Relaxed structures: LiPF6

In LiPF6, every Li atom was replaced by K, Cu or Ag. Each began in the structure of LiPF6, and the atoms and the lattice relaxed within its symmetry.

LiPF6 (Fm-3m), relaxed in PBEsol (VASP) (doubtful):
{"group": "Fm-3m", "cell": {"a": 7.289}, "sites": [["F", "24e", 0, 0, 0.2772], ["Li", "4a", 0, 0, 0], ["P", "4b", 0, 0, 0.5]]}

LiPF6 (Fm-3m), relaxed in LDA (GPAW):
{"group": "Fm-3m", "cell": {"a": 7.115}, "sites": [["F", "24e", 0, 0, 0.2731], ["Li", "4a", 0, 0, 0], ["P", "4b", 0, 0, 0.5]]}

LiPF6 (Fm-3m), relaxed in vdW-DF3-opt1 (Quantum ESPRESSO):
{"group": "Fm-3m", "cell": {"a": 7.263}, "sites": [["F", "24e", 0, 0, 0.2757], ["Li", "4a", 0, 0, 0], ["P", "4b", 0, 0, 0.5]]}

LiPF6 (Fm-3m), relaxed in optB88-vdW (SIESTA):
{"group": "Fm-3m", "cell": {"a": 7.319}, "sites": [["F", "24e", 0, 0, 0.2747], ["Li", "4a", 0, 0, 0], ["P", "4b", 0, 0, 0.5]]}

KPF6 (Fm-3m), relaxed in PBEsol (VASP) (doubtful):
{"group": "Fm-3m", "cell": {"a": 8.489}, "sites": [["F", "24e", 0, 0, 0.3083], ["K", "4a", 0, 0, 0], ["P", "4b", 0, 0, 0.5]]}

KPF6 (Fm-3m), relaxed in LDA (GPAW):
{"group": "Fm-3m", "cell": {"a": 8.212}, "sites": [["F", "24e", 0, 0, 0.303], ["K", "4a", 0, 0, 0], ["P", "4b", 0, 0, 0.5]]}

KPF6 (Fm-3m), relaxed in vdW-DF3-opt1 (Quantum ESPRESSO):
{"group": "Fm-3m", "cell": {"a": 8.454}, "sites": [["F", "24e", 0, 0, 0.3069], ["K", "4a", 0, 0, 0], ["P", "4b", 0, 0, 0.5]]}

KPF6 (Fm-3m), relaxed in optB88-vdW (SIESTA):
{"group": "Fm-3m", "cell": {"a": 8.476}, "sites": [["F", "24e", 0, 0, 0.3048], ["K", "4a", 0, 0, 0], ["P", "4b", 0, 0, 0.5]]}

CuPF6 (Fm-3m), unstable to distortion according to a learned potential, relaxed in LDA (GPAW):
{"group": "Fm-3m", "cell": {"a": 7.472}, "sites": [["Cu", "4a", 0, 0, 0], ["F", "24e", 0, 0, 0.2822], ["P", "4b", 0, 0, 0.5]]}

CuPF6 (Fm-3m), unstable to distortion according to a learned potential, relaxed in vdW-DF3-opt1 (Quantum ESPRESSO):
{"group": "Fm-3m", "cell": {"a": 7.639}, "sites": [["Cu", "4a", 0, 0, 0], ["F", "24e", 0, 0, 0.2852], ["P", "4b", 0, 0, 0.5]]}

CuPF6 (Fm-3m), unstable to distortion according to a learned potential, relaxed in optB88-vdW (SIESTA):
{"group": "Fm-3m", "cell": {"a": 7.744}, "sites": [["Cu", "4a", 0, 0, 0], ["F", "24e", 0, 0, 0.2853], ["P", "4b", 0, 0, 0.5]]}

AgPF6 (Fm-3m), unstable to distortion according to a learned potential, relaxed in PBEsol (VASP):
{"group": "Fm-3m", "cell": {"a": 8.114}, "sites": [["Ag", "4a", 0, 0, 0], ["F", "24e", 0, 0, 0.2992], ["P", "4b", 0, 0, 0.5]]}

AgPF6 (Fm-3m), unstable to distortion according to a learned potential, relaxed in LDA (GPAW):
{"group": "Fm-3m", "cell": {"a": 7.916}, "sites": [["Ag", "4a", 0, 0, 0], ["F", "24e", 0, 0, 0.2952], ["P", "4b", 0, 0, 0.5]]}

AgPF6 (Fm-3m), unstable to distortion according to a learned potential, relaxed in vdW-DF3-opt1 (Quantum ESPRESSO):
{"group": "Fm-3m", "cell": {"a": 8.123}, "sites": [["Ag", "4a", 0, 0, 0], ["F", "24e", 0, 0, 0.2987], ["P", "4b", 0, 0, 0.5]]}

AgPF6 (Fm-3m), unstable to distortion according to a learned potential, relaxed in optB88-vdW (SIESTA):
{"group": "Fm-3m", "cell": {"a": 8.215}, "sites": [["Ag", "4a", 0, 0, 0], ["F", "24e", 0, 0, 0.2983], ["P", "4b", 0, 0, 0.5]]}
